Computed properties of Pb4CdSTe4 (R-3m)

The starting structure is that of PbTe (Fm-3m), with 1/5 of the Te replaced by S and 1/5 of the Pb replaced by Cd in one ordered arrangement.

r2SCAN: meta-GGA DFT (our DFT code), gave the structure
HSE06: hybrid DFT (our DFT code), relaxed for itself
PBEsol: plane-wave DFT (our DFT code), relaxed for itself

Computing times, on virtual CPUs of a shared AMD EPYC server
Method | k-points | One run
r2SCAN (our DFT code) | 7×7×7 | 2 min on 1 CPU
r2SCAN (VASP) | 7×7×7 | not given
PBEsol (our DFT code) | 7×7×7 | 73 s on 1 CPU
HSE06 (our DFT code) | 4×4×4 | 1.9 min on 4 CPUs
CAM-B3LYP (our DFT code) | 4×4×4 | 77 s on 4 CPUs
One run is the wall time to compute the 10-atom cell from scratch, at fixed geometry with those k-points, plus any analysis of its bands, orbitals and charges, which differs between methods. Semilocal runs correct the energies, forces and stresses of HSE06 (our DFT code) and CAM-B3LYP (our DFT code) for a coarse k-mesh, and a single run's time leaves them out.

Spin-orbit coupling is left out of the properties listed below, though the crystal holds Pb and Te. The formation energy's elemental references include the S8 molecule. The HSE06 k-mesh is coarse, which can put its gap about 0.05 eV off.

The crystal is trigonal (R-3m). Its primitive cell in POSCAR format:
Pb4CdSTe4
1.0
-2.2389 3.8779 0
2.2389 3.8779 0
-2.2389 -1.2926 -18.2454
S Cd Te Pb
1 1 4 4
Direct
0.5 0 0.5
0 0 0
0.6969 0.6062 0.9093
0.3031 0.3938 0.0907
0.8981 0.2039 0.3058
0.1019 0.7961 0.6942
0.6002 0.7995 0.1993
0.1957 0.6087 0.413
0.8043 0.3913 0.587
0.3998 0.2005 0.8007

At 0 K, r2SCAN finds no imaginary vibration at the zone centre.

Property | Method and value
Band gap (eV) | r2SCAN gives 0.72, HSE06 gives 0.88, PBEsol gives 0.39
Formation energy (eV/atom) | r2SCAN gives −0.511, HSE06 gives −0.461, PBEsol gives −0.377
Volume per atom (Å³) | r2SCAN gives 31.68, HSE06 gives 31.48, PBEsol gives 30.40
Harmonic-mean electron mass (m_e) | r2SCAN gives 0.189, HSE06 gives 0.182

In r2SCAN the gap is indirect; the valence edge is mainly Te p and Pb s; the conduction edge is mainly Pb p and Cd s. CAM-B3LYP typically makes a semiconductor's gap 2.5 eV too wide. The hybrid CAM-B3LYP in our DFT code disagrees on the band gap, giving 3.03 eV.